Relaxed structures: Li2TaNbO6

The Nb and Ta atoms of Li2TaNbO6 were arranged in different patterns on the sites that they share. All patterns used one cell of 20 atoms with 4 of these sites, and the atoms and the lattice relaxed.

Li2TaNbO6 (C2/c), unstable to distortion according to a learned potential, relaxed in LDA (VASP):
{"group": "C2/c", "cell": {"a": 4.992, "b": 9.522, "c": 9.864, "beta": 103.33}, "sites": [["Li", "8f", 0.0052, 0.3437, 0.5019], ["Nb", "4e", 0, 0.161, 0.25], ["O", "8f", 0.207, 0.004, 0.3555], ["O", "8f", 0.2452, 0.2087, 0.1303], ["O", "8f", 0.2457, 0.2015, 0.6293], ["Ta", "4e", 0, 0.1534, 0.75]]}

Li2TaNbO6 (C2/m), relaxed in LDA (VASP):
{"group": "C2/m", "cell": {"a": 4.991, "b": 9.523, "c": 9.863, "beta": 103.3}, "sites": [["Li", "8j", 0.0006, 0.3436, 0.2495], ["Nb", "4g", 0, 0.1569, 0], ["O", "4i", 0.2062, 0, 0.6064], ["O", "4i", 0.2078, 0, 0.1046], ["O", "8j", 0.2433, 0.2057, 0.8799], ["O", "8j", 0.2478, 0.2044, 0.3798], ["Ta", "4h", 0, 0.1574, 0.5]]}
